Relaxed structures: YScN2

In YScN2, a fraction x of the Sc atoms was replaced by In. Every composition used one cell of 12 atoms with 3 of these sites, and the atoms and the lattice relaxed.

YScN2 (Pmmm), relaxed in PBEsol (VASP):
{"group": "Pmmm", "cell": {"a": 3.291, "b": 4.694, "c": 9.918}, "sites": [["N", "1d", 0.5, 0, 0.5], ["N", "1e", 0, 0.5, 0], ["N", "2r", 0, 0.5, 0.3458], ["N", "2s", 0.5, 0, 0.1793], ["Sc", "1h", 0.5, 0.5, 0.5], ["Sc", "2q", 0, 0, 0.3425], ["Y", "1a", 0, 0, 0], ["Y", "2t", 0.5, 0.5, 0.1761]]}

YScN2 (Pmmm), relaxed in SCAN (VASP):
{"group": "Pmmm", "cell": {"a": 3.311, "b": 4.728, "c": 9.983}, "sites": [["N", "1d", 0.5, 0, 0.5], ["N", "1e", 0, 0.5, 0], ["N", "2r", 0, 0.5, 0.3459], ["N", "2s", 0.5, 0, 0.1793], ["Sc", "1h", 0.5, 0.5, 0.5], ["Sc", "2q", 0, 0, 0.3423], ["Y", "1a", 0, 0, 0], ["Y", "2t", 0.5, 0.5, 0.1763]]}

Y3Sc2InN6 (Pmm2), relaxed in r2SCAN (VASP):
{"group": "Pmm2", "cell": {"a": 3.343, "b": 4.766, "c": 10.01}, "sites": [["In", "1a", 0, 0, 0.6596], ["N", "1b", 0, 0.5, 0.3455], ["N", "1b", 0, 0.5, 0.6535], ["N", "1b", 0, 0.5, 0.9995], ["N", "1c", 0.5, 0, 0.1784], ["N", "1c", 0.5, 0, 0.4931], ["N", "1c", 0.5, 0, 0.8294], ["Sc", "1a", 0, 0, 0.3425], ["Sc", "1d", 0.5, 0.5, 0.4981], ["Y", "1a", 0, 0, 0.0015], ["Y", "1d", 0.5, 0.5, 0.1752], ["Y", "1d", 0.5, 0.5, 0.8236]]}

Y3Sc2InN6 (Pmm2), relaxed in PBEsol (VASP):
{"group": "Pmm2", "cell": {"a": 3.32, "b": 4.731, "c": 9.933}, "sites": [["In", "1a", 0, 0, 0.6598], ["N", "1b", 0, 0.5, 0.3456], ["N", "1b", 0, 0.5, 0.6533], ["N", "1b", 0, 0.5, 0.9996], ["N", "1c", 0.5, 0, 0.1785], ["N", "1c", 0.5, 0, 0.492], ["N", "1c", 0.5, 0, 0.8308], ["Sc", "1a", 0, 0, 0.3423], ["Sc", "1d", 0.5, 0.5, 0.4977], ["Y", "1a", 0, 0, 0.0019], ["Y", "1d", 0.5, 0.5, 0.175], ["Y", "1d", 0.5, 0.5, 0.8235]]}

Y3Sc2InN6 (Pmm2), relaxed in SCAN (VASP):
{"group": "Pmm2", "cell": {"a": 3.337, "b": 4.761, "c": 9.992}, "sites": [["In", "1a", 0, 0, 0.6598], ["N", "1b", 0, 0.5, 0.3458], ["N", "1b", 0, 0.5, 0.653], ["N", "1b", 0, 0.5, 0.9994], ["N", "1c", 0.5, 0, 0.1785], ["N", "1c", 0.5, 0, 0.4928], ["N", "1c", 0.5, 0, 0.8293], ["Sc", "1a", 0, 0, 0.3433], ["Sc", "1d", 0.5, 0.5, 0.4979], ["Y", "1a", 0, 0, 0.0016], ["Y", "1d", 0.5, 0.5, 0.1753], ["Y", "1d", 0.5, 0.5, 0.8232]]}

Y3ScIn2N6 (Pmmm), relaxed in r2SCAN (VASP):
{"group": "Pmmm", "cell": {"a": 3.361, "b": 4.804, "c": 10.033}, "sites": [["In", "2q", 0, 0, 0.3382], ["N", "1d", 0.5, 0, 0.5], ["N", "1e", 0, 0.5, 0], ["N", "2r", 0, 0.5, 0.3457], ["N", "2s", 0.5, 0, 0.17], ["Sc", "1h", 0.5, 0.5, 0.5], ["Y", "1a", 0, 0, 0], ["Y", "2t", 0.5, 0.5, 0.1757]]}

Y3ScIn2N6 (Pmmm), relaxed in PBEsol (VASP):
{"group": "Pmmm", "cell": {"a": 3.341, "b": 4.775, "c": 9.96}, "sites": [["In", "2q", 0, 0, 0.3375], ["N", "1d", 0.5, 0, 0.5], ["N", "1e", 0, 0.5, 0], ["N", "2r", 0, 0.5, 0.3458], ["N", "2s", 0.5, 0, 0.1687], ["Sc", "1h", 0.5, 0.5, 0.5], ["Y", "1a", 0, 0, 0], ["Y", "2t", 0.5, 0.5, 0.1756]]}

YInN2 (Pmmm), relaxed in PBEsol (VASP):
{"group": "Pmmm", "cell": {"a": 3.378, "b": 4.804, "c": 9.938}, "sites": [["In", "1h", 0.5, 0.5, 0.5], ["In", "2q", 0, 0, 0.3355], ["N", "1d", 0.5, 0, 0.5], ["N", "1e", 0, 0.5, 0], ["N", "2r", 0, 0.5, 0.3402], ["N", "2s", 0.5, 0, 0.1683], ["Y", "1a", 0, 0, 0], ["Y", "2t", 0.5, 0.5, 0.1757]]}
